Computed properties of K4Cu4SeS3 (Imm2)

This crystal was derived from KCuSe (P63/mmc) by replacing 75% of the Se by S in an ordered pattern.

How was it computed?
Our DFT code relaxed the cell in HSE06, with our DFT code's soft PAW datasets, plane waves to 420 eV, Gaussian smearing of 0.02 eV, and energies, forces and stresses corrected to twice the k-points along each axis by r2SCAN's change. A copy was also relaxed with r2SCAN (our DFT code).

Computing times, on virtual CPUs of a shared Intel Xeon server
Method | k-points | One run
HSE06 (our DFT code) | 4×4×4 | 1.9 min on 4 CPUs
r2SCAN (our DFT code) | 6×6×6 | 5.2 min on 1 CPU
v2-sregTM (VASP) | 6×6×6 | not given
r2SCAN0 (VASP) | 3×3×3 | not given
One run is the wall time to compute the 12-atom cell from scratch, at fixed geometry with those k-points, plus any analysis of its bands, orbitals and charges, which differs between methods. Semilocal runs correct the energies, forces and stresses of HSE06 (our DFT code) for a coarse k-mesh, and a single run's time leaves them out.

The formation energy's elemental references include the S8 molecule. The HSE06 k-mesh is coarse, which can put its gap about 0.05 eV off.

Where are the atoms?
The crystal is orthorhombic (Imm2). Its primitive cell in fractional coordinates:
a, b, c = 4.053, 7.027, 10.378 Å; α, β, γ = 109.79°, 78.74°, 90°
K 0.0011 0.9965 0.9978
K 0.5019 0.4999 0.9962
K 0.7489 0.2487 0.5022
K 0.2481 0.7538 0.5038
Cu 0.375 0.9448 0.25
Cu 0.875 0.4726 0.25
Cu 0.6246 0.0418 0.7508
Cu 0.1254 0.541 0.7492
S 0.1248 0.2083 0.7503
S 0.6252 0.708 0.7497
S 0.875 0.7941 0.25
Se 0.375 0.2906 0.25

What does the calculation predict?
Property | HSE06 | r2SCAN
Band gap (eV) | 1.45 | 0.72
Formation energy (eV/atom) | −0.836 | −0.839
Volume per atom (Å³) | 22.67 | 22.13

In HSE06 the gap is direct in this ordered cell. r2SCAN0 typically makes a semiconductor's gap 0.7 eV too wide. The hybrid r2SCAN0 in the program VASP disagrees on the band gap, giving 2.34 eV. LDA in the program VASP disagrees on the band gap, giving 0.20 eV.

What is known of its stability?
At 0 K, HSE06 finds no imaginary vibration at the zone centre. Its HSE06 energy of mixing from KCuSe and KCuS in the P63/mmc structure is +4 meV/atom.